Crystal record: Hf2TiSnC4 (P3m1)

Hf2TiSnC4 was built from Hf2TiSiC4 (P3m1; itself made from SiC by substitution) by replacing Si by Sn.

Method
r2SCAN: meta-GGA DFT (VASP), gave the structure
HSE06: hybrid DFT (VASP), at the r2SCAN geometry

Computing times, on virtual CPUs of a shared Intel Xeon server
Method | k-points | One run
r2SCAN (VASP) | 8×8×2 | not given
rSCAN (VASP) | 8×8×2 | not given
SCAN+rVV10 (VASP) | 8×8×2 | not given
B3LYP (VASP) | 5×5×1 | not given
HSE06 (VASP) | 5×5×1 | not given
PBEsol+DMFT (w2dynamics) | 12×12×4 | 6.2 min on 8 CPUs
One run is the wall time to compute the 8-atom cell from scratch, at fixed geometry with those k-points, plus any analysis of its bands, orbitals and charges, which differs between methods. DMFT's k-points and times are for primitive cells, which can have fewer atoms, and one run covers its bands and all the iterations of its loop.

The formation energy's elemental references include diamond-cubic C. A mobility here is the drift mobility that phonons alone allow, with no impurities, defects or alloy disorder; a Hall mobility can be 0.6 to 2 times that. It is from the Boltzmann equation at the r2SCAN geometry, with bands fitted to a separate HSE06 run and spin–orbit coupling added. The phonons and couplings are PBEsol's, as the program for them takes no meta-GGA. The phonons are adjusted to match the speeds of sound and zone-centre vibrations of r2SCAN (VASP), and PBEsol's permittivity is lowered by a rule tuned to measured ones. In tests with r2SCAN the mobility was 0.7 to 1.2 times the highest measured one for the purest crystals (Si, Ge, GaAs and InP). Across 33 crystals this ratio was typically 1.3, as it was with PBEsol, and between 0.8 and 5 in four cases out of five. A change of under about 10% can be numerical. A review of the runs doubts the band gap from r2SCAN (VASP), PBEsol (Quantum ESPRESSO), WC (GPAW), rSCAN (VASP), SCAN+rVV10 (VASP), B3LYP (VASP) and HSE06 (VASP), as the k-points may have missed a band edge, or a crossing of bands.

Properties
Property | Method and value
Band gap (eV) | r2SCAN gives 1.32, HSE06 gives 1.75
Formation energy (eV/atom) | r2SCAN gives −0.210
Volume per atom (Å³) | r2SCAN gives 15.12
Electron mobility at 300 K (mean over directions), in cm²/(V s) | r2SCAN gives 129

In r2SCAN the conduction edge is mainly Hf d, Hf p and Ti d. PBEsol in the program Quantum ESPRESSO disagrees on the formation energy, giving −0.012 eV/atom. WC in the program GPAW disagrees on the formation energy, giving −0.014 eV/atom. Dynamical mean-field theory (PBEsol+DMFT in w2dynamics; U = 3.7 eV and J = 0.57 eV on Ti d) describes the paramagnet at 600 K. Such results depend on U and J, and a gap is typically 0.6 eV off. The paramagnet is an insulator, whose states are 14% Ti d just below the gap and 15% just above. It has a gap of about 0.9 eV and no large unscreened d moment.

Stability
At 0 K, r2SCAN finds no imaginary vibration at the zone centre.

Structure
data_Hf2TiSnC4
_symmetry_space_group_name_H-M 'P3m1'
_symmetry_Int_Tables_number 156
_cell_length_a 3.575
_cell_length_b 3.575
_cell_length_c 10.93
_cell_angle_alpha 90
_cell_angle_beta 90
_cell_angle_gamma 120
loop_
_atom_site_label
_atom_site_fract_x
_atom_site_fract_y
_atom_site_fract_z
C1 0 0 0.7585
C2 0.6667 0.3333 0.246
C3 0.3333 0.6667 0.5064
C4 0.3333 0.6667 0.9714
Sn1 0.3333 0.6667 0.1782
Ti1 0 0 0.9372
Hf1 0.6667 0.3333 0.4466
Hf2 0.3333 0.6667 0.7077